Relaxed structures: CoNi4Ru2Ge4

In CoNi4Ru2Ge4, every Ge atom was replaced by Al or Si. Each began in the structure of CoNi4Ru2Ge4, and the atoms and the lattice relaxed within its symmetry.

CoNi4Ru2Si4 (P3m1), held on the lattice of CoNi4Ru2Ge4, relaxed in PBEsol:
{"group": "P3m1", "cell": {"a": 3.992, "c": 10.12}, "sites": [["Co", "1b", "1/3", "2/3", 0.2427], ["Ni", "1a", 0, 0, 0.1223], ["Ni", "1a", 0, 0, 0.3718], ["Ni", "1a", 0, 0, 0.6253], ["Ni", "1b", "1/3", "2/3", 0.7221], ["Ru", "1a", 0, 0, 0.8737], ["Ru", "1c", "2/3", "1/3", 0.5235], ["Si", "1b", "1/3", "2/3", 0.009], ["Si", "1b", "1/3", "2/3", 0.4751], ["Si", "1c", "2/3", "1/3", 0.2579], ["Si", "1c", "2/3", "1/3", 0.7765]]}
